Relaxed structures: Ti

Biaxial strain was applied to pure Ti in the (10-10) plane. Positive strain is tensile. The atoms and the rest of the lattice relaxed, so that the only stress is the imposed one.

Ti (P6/mmm), +1% biaxial strain in the (10-10) plane, relaxed in PBE:
{"group": "Cmmm", "cell": {"a": 4.626, "b": 7.881, "c": 2.86}, "sites": [["Ti", "2a", 0, 0, 0], ["Ti", "4j", 0, 0.3335, 0.5]]}

Ti (P6/mmm), +2% biaxial strain in the (10-10) plane, relaxed in PBE:
{"group": "Cmmm", "cell": {"a": 4.672, "b": 7.829, "c": 2.888}, "sites": [["Ti", "2a", 0, 0, 0], ["Ti", "4j", 0, 0.3338, 0.5]]}

Ti (P6/mmm), +3% biaxial strain in the (10-10) plane, relaxed in PBE:
{"group": "Cmmm", "cell": {"a": 4.717, "b": 7.778, "c": 2.916}, "sites": [["Ti", "2a", 0, 0, 0], ["Ti", "4j", 0, 0.3339, 0.5]]}

Ti (P6/mmm), +3% biaxial strain in the (10-10) plane, other dimensions held, relaxed in PBE:
{"group": "Cmmm", "cell": {"a": 4.717, "b": 7.933, "c": 2.916}, "sites": [["Ti", "2a", 0, 0, 0], ["Ti", "4j", 0, 0.3335, 0.5]]}
